Crystal record: Hf2NbCN2 (Imm2)

Hf2NbCN2 was derived from Hf2ZrCN2 (Imm2; itself made from HfN by substitution) by replacing Zr by Nb.

How was it computed?
Structure relaxed by PBE in the program VASP. Relaxed separately: the machine-learned potential PET-OMat-S.

Computing times, on virtual CPUs of a shared server
Method | k-points | One run
PBE (VASP) | 11×11×11 | 2.8 min on 1 CPU
r2SCAN+rVV10 (VASP) | 11×11×11 | 3.3 min on 6 CPUs
PET-OMat-S | n/a | under 1 s on 1 CPU
One run is the wall time to compute the 6-atom cell from scratch, at fixed geometry with those k-points, plus any analysis of its bands, orbitals and charges, which differs between methods.

The formation energy's elemental references include diamond-cubic C. The plasma energy is the unscreened one, from the bands' slopes on the Fermi surface, which was sampled on a fine grid of its own, and not on the k-mesh. It is not the plasmon's energy, which is shifted by transitions between bands. Among metals that have been measured, Drude fits to optical data mostly come within 10% of such values for simple and noble metals. They are up to about 40% lower for transition metals and their compounds, and lower still for strongly correlated ones. The mean over directions is a root mean square. Spin-orbit coupling can matter with Hf: in tests on metals with 5d elements, it lowered the plasma energy by 5% typically and 17% at most. The product ρλ of resistivity and mean free path follows from the Fermi surface alone, which was sampled on a fine grid of its own, and not on the k-mesh. It assumes one mean free path λ for all electrons, and gives neither ρ nor λ by itself. The smaller it is, the less resistivity a thin film's or wire's surfaces add. As a guide to real films it is rough: among metals that have been measured, fits to resistivity against thickness match it for some, and are larger for most, at times tenfold. The mean over directions is a harmonic one. Spin-orbit coupling can matter with Hf: in tests on W and Pt, it raised ρλ by 10 to 25%.

Where are the atoms?
Orthorhombic, Imm2 (No. 44), with a = 3.205 Å, b = 4.527 Å, c = 9.636 Å
C 2b (0, 1/2, 0.001)
N 2b (0, 1/2, 0.334), 2b (1/2, 0, 0.163)
Nb 2a (0, 0, 0.342)
Hf 2a (0, 0, 0.997), 2a (0, 0, 0.663)

What does the calculation predict?
Formation energy (eV/atom): PBE gives −1.351, PET-OMat-S gives −1.354
Volume per atom (Å³): PBE gives 11.65, PET-OMat-S gives 11.71
Drude plasma energy (mean over directions), in eV: PBE gives 6.45
Resistivity times mean free path, ρλ (mean over directions), in 10⁻¹⁶ Ω m²: PBE gives 9.41

It has no band gap in PBE, and the states at the Fermi level are mainly Nb d and Hf d.

What is known of its stability?
At 0 K, PET-OMat-S finds no imaginary vibration in a supercell of 24 atoms.